TiPtSe4 (P-3m1)

The starting structure is that of PtSe2 (P-3m1), with 1/2 of the Pt replaced by Ti in one ordered arrangement.

We optimised the atoms and lattice with plane-wave rev-vdW-DF2 in VASP, keeping the symmetry. We then ran r2SCAN (GPAW) on the result.

Computing times, on virtual CPUs of a shared server
Method | k-points | One run
rev-vdW-DF2 (VASP) | 11×11×3 | not given
r2SCAN (GPAW) | 11×11×3 | 3.3 min on 4 CPUs
One run is the wall time to compute the 6-atom cell from scratch, at fixed geometry with those k-points, plus any analysis of its bands, orbitals and charges, which differs between methods.

The density of states is a broadened average over interpolated bands, and can be 20% or more from the value at the Fermi level itself.

{"space_group": "P-3m1 (No. 164)", "abc_angstrom": [3.659, 3.659, 11.128], "angles": [90, 90, 120], "sites": [["Ti", "1b", 0, 0, 0.5], ["Se", "2d", 0.3333, 0.6667, 0.3658], ["Se", "2d", 0.6667, 0.3333, 0.1221], ["Pt", "1a", 0, 0, 0]]}

Formation energy (eV/atom): rev-vdW-DF2 gives −0.747
Volume per atom (Å³): rev-vdW-DF2 gives 21.50
Density of states at E_F (states/eV per atom): rev-vdW-DF2 gives 0.30, r2SCAN gives 0.22

It has no band gap in rev-vdW-DF2, and the states at the Fermi level are mainly Ti d and Se p. The tight-binding model GFN1-xTB disagrees on the density of states at E_F, giving 0.84 states/eV per atom.